Relaxed structures: LiBaPO4

In LiBaPO4, one P atom in 6 was replaced by Sn or Sb. All runs used one cell of 42 atoms, in which the atoms and the lattice relaxed.

LiBaPO4 (Cc), relaxed in PBEsol:
{"group": "Cc", "cell": {"a": 5.103, "b": 8.825, "c": 8.644, "beta": 90.04}, "sites": [["Ba", "4a", 0.0015, 0.4996, 0.6948], ["Li", "4a", 0.0014, 0.1665, 0.0001], ["O", "4a", 0.1352, 0.315, 0.4514], ["O", "4a", 0.1578, 0.0262, 0.4524], ["O", "4a", 0.2139, 0.3406, 0.9539], ["O", "4a", 0.4987, 0.3339, 0.7175], ["P", "4a", 0.0014, 0.1667, 0.3974]]}

LiBaPO4 (Cc), relaxed in HISS:
{"group": "Cc", "cell": {"a": 5.114, "b": 8.833, "c": 8.649, "beta": 90.06}, "sites": [["Ba", "4a", 0.0014, 0.4993, 0.6927], ["Li", "4a", 0.0014, 0.1664, 0.0017], ["O", "4a", 0.1373, 0.3119, 0.4504], ["O", "4a", 0.1522, 0.0272, 0.4518], ["O", "4a", 0.2187, 0.3379, 0.9541], ["O", "4a", 0.4976, 0.334, 0.7198], ["P", "4a", 0.0014, 0.1668, 0.3972]]}

Sb substituting for P in LiBaPO4 (Cc), 1 in 6, relaxed in PBEsol:
42
Lattice="0.0039 8.9484 -0.0002 -7.7732 -4.4775 -0.0136 2.5633 -4.4733 8.7085" pbc="T T T"
Li -5.077 1.45 0.02
Li -0.01 1.589 0.044
Li -2.652 5.893 0.045
Ba -2.647 0.114 1.716
Ba -0.051 4.39 1.717
Ba -5.05 4.461 1.712
O -0.303 1.582 1.909
O -5.011 1.656 1.898
O -2.541 5.675 1.916
P -5.154 1.519 3.442
P -0.047 1.509 3.443
P -2.584 -3.03 3.454
O -1.911 -1.673 3.784
O 0.794 0.249 3.775
O 1.118 5.902 3.827
O -4.071 -3.04 3.894
O -4.385 0.244 3.875
O 0.699 2.804 3.854
O -1.442 1.444 4.121
O -4.499 2.784 4.061
O -1.811 4.738 4.105
Li -5.184 -1.489 4.223
Li -0.009 -1.486 4.245
Li -2.595 2.985 4.45
Ba -5.177 -4.522 6.009
Ba -2.57 0.036 6.023
Ba -0.042 4.463 6.021
O -5.253 -1.465 6.063
O -0.024 -1.464 6.14
O -2.64 2.976 6.316
P -0.009 -1.491 7.697
P -2.608 -5.971 7.874
Sb -5.198 -1.491 7.931
O 0.691 -2.801 8.151
O -1.481 -1.45 8.191
O 0.777 -0.245 8.189
O -1.807 -4.728 8.334
O -1.909 1.67 8.332
O -4.07 -5.912 8.382
O -4.376 -3.115 8.366
O -4.193 0.014 8.41
O 0.78 3.08 8.459
